Relaxed structures: Mg2LaSi2

In Mg2LaSi2, every Mg atom was replaced by Zn or Ag. Each began in the structure of Mg2LaSi2, and the atoms and the lattice relaxed within its symmetry.

Mg2LaSi2 (P4/mmm), relaxed in LDA (GPAW):
{"group": "P4/mmm", "cell": {"a": 4.236, "c": 5.733}, "sites": [["La", "1a", 0, 0, 0], ["Mg", "2e", 0, 0.5, 0.5], ["Si", "2h", 0.5, 0.5, 0.2]]}

Mg2LaSi2 (P4/mmm), relaxed in SCAN+rVV10 (VASP):
{"group": "P4/mmm", "cell": {"a": 4.298, "c": 5.784}, "sites": [["La", "1a", 0, 0, 0], ["Mg", "2e", 0, 0.5, 0.5], ["Si", "2h", 0.5, 0.5, 0.1999]]}

Mg2LaSi2 (P4/mmm), relaxed in WC (SIESTA):
{"group": "P4/mmm", "cell": {"a": 4.291, "c": 5.815}, "sites": [["La", "1a", 0, 0, 0], ["Mg", "2e", 0, 0.5, 0.5], ["Si", "2h", 0.5, 0.5, 0.1993]]}

Zn2LaSi2 (P4/mmm), relaxed in LDA (GPAW):
{"group": "P4/mmm", "cell": {"a": 4.06, "c": 5.365}, "sites": [["La", "1a", 0, 0, 0], ["Si", "2h", 0.5, 0.5, 0.2162], ["Zn", "2e", 0, 0.5, 0.5]]}

Zn2LaSi2 (P4/mmm), relaxed in SCAN+rVV10 (VASP):
{"group": "P4/mmm", "cell": {"a": 4.112, "c": 5.415}, "sites": [["La", "1a", 0, 0, 0], ["Si", "2h", 0.5, 0.5, 0.2155], ["Zn", "2e", 0, 0.5, 0.5]]}

Zn2LaSi2 (P4/mmm), relaxed in LAK (VASP):
{"group": "P4/mmm", "cell": {"a": 4.177, "c": 5.517}, "sites": [["La", "1a", 0, 0, 0], ["Si", "2h", 0.5, 0.5, 0.2112], ["Zn", "2e", 0, 0.5, 0.5]]}

Zn2LaSi2 (P4/mmm), relaxed in HSE06 (our DFT code):
{"group": "P4/mmm", "cell": {"a": 4.149, "c": 5.494}, "sites": [["La", "1a", 0, 0, 0], ["Si", "2h", 0.5, 0.5, 0.2109], ["Zn", "2e", 0, 0.5, 0.5]]}

Zn2LaSi2 (P4/mmm), relaxed in WC (SIESTA):
{"group": "P4/mmm", "cell": {"a": 4.103, "c": 5.452}, "sites": [["La", "1a", 0, 0, 0], ["Si", "2h", 0.5, 0.5, 0.2139], ["Zn", "2e", 0, 0.5, 0.5]]}

Ag2LaSi2 (P4/mmm), relaxed in r2SCAN (our DFT code):
{"group": "P4/mmm", "cell": {"a": 4.247, "c": 5.503}, "sites": [["Ag", "2e", 0, 0.5, 0.5], ["La", "1a", 0, 0, 0], ["Si", "2h", 0.5, 0.5, 0.2133]]}

Ag2LaSi2 (P4/mmm), relaxed in PBEsol (our DFT code):
{"group": "P4/mmm", "cell": {"a": 4.198, "c": 5.431}, "sites": [["Ag", "2e", 0, 0.5, 0.5], ["La", "1a", 0, 0, 0], ["Si", "2h", 0.5, 0.5, 0.2161]]}

Ag2LaSi2 (P4/mmm), relaxed in LDA (GPAW):
{"group": "P4/mmm", "cell": {"a": 4.167, "c": 5.383}, "sites": [["Ag", "2e", 0, 0.5, 0.5], ["La", "1a", 0, 0, 0], ["Si", "2h", 0.5, 0.5, 0.2168]]}

Ag2LaSi2 (P4/mmm), relaxed in SCAN+rVV10 (VASP):
{"group": "P4/mmm", "cell": {"a": 4.227, "c": 5.416}, "sites": [["Ag", "2e", 0, 0.5, 0.5], ["La", "1a", 0, 0, 0], ["Si", "2h", 0.5, 0.5, 0.2173]]}

Ag2LaSi2 (P4/mmm), relaxed in LAK (VASP):
{"group": "P4/mmm", "cell": {"a": 4.305, "c": 5.643}, "sites": [["Ag", "2e", 0, 0.5, 0.5], ["La", "1a", 0, 0, 0], ["Si", "2h", 0.5, 0.5, 0.2065]]}

Ag2LaSi2 (P4/mmm), relaxed in HSE06 (our DFT code):
{"group": "P4/mmm", "cell": {"a": 4.242, "c": 5.524}, "sites": [["Ag", "2e", 0, 0.5, 0.5], ["La", "1a", 0, 0, 0], ["Si", "2h", 0.5, 0.5, 0.2127]]}

Ag2LaSi2 (P4/mmm), relaxed in WC (SIESTA):
{"group": "P4/mmm", "cell": {"a": 4.222, "c": 5.472}, "sites": [["Ag", "2e", 0, 0.5, 0.5], ["La", "1a", 0, 0, 0], ["Si", "2h", 0.5, 0.5, 0.2146]]}

Zn2LaSi2 (P4/mmm), held on the lattice of Mg2LaSi2, relaxed in LDA (GPAW):
{"group": "P4/mmm", "cell": {"a": 4.236, "c": 5.733}, "sites": [["La", "1a", 0, 0, 0], ["Si", "2h", 0.5, 0.5, 0.2119], ["Zn", "2e", 0, 0.5, 0.5]]}

Zn2LaSi2 (P4/mmm), held on the lattice of Mg2LaSi2, relaxed in SCAN+rVV10 (VASP):
{"group": "P4/mmm", "cell": {"a": 4.298, "c": 5.784}, "sites": [["La", "1a", 0, 0, 0], ["Si", "2h", 0.5, 0.5, 0.2104], ["Zn", "2e", 0, 0.5, 0.5]]}

Zn2LaSi2 (P4/mmm), held on the lattice of Mg2LaSi2, relaxed in LAK (VASP):
{"group": "P4/mmm", "cell": {"a": 4.328, "c": 5.807}, "sites": [["La", "1a", 0, 0, 0], ["Si", "2h", 0.5, 0.5, 0.2066], ["Zn", "2e", 0, 0.5, 0.5]]}

Zn2LaSi2 (P4/mmm), held on the lattice of Mg2LaSi2, relaxed in HSE06 (our DFT code):
{"group": "P4/mmm", "cell": {"a": 4.306, "c": 5.807}, "sites": [["La", "1a", 0, 0, 0], ["Si", "2h", 0.5, 0.5, 0.2058], ["Zn", "2e", 0, 0.5, 0.5]]}

Zn2LaSi2 (P4/mmm), held on the lattice of Mg2LaSi2, relaxed in WC (SIESTA):
{"group": "P4/mmm", "cell": {"a": 4.291, "c": 5.814}, "sites": [["La", "1a", 0, 0, 0], ["Si", "2h", 0.5, 0.5, 0.2107], ["Zn", "2e", 0, 0.5, 0.5]]}
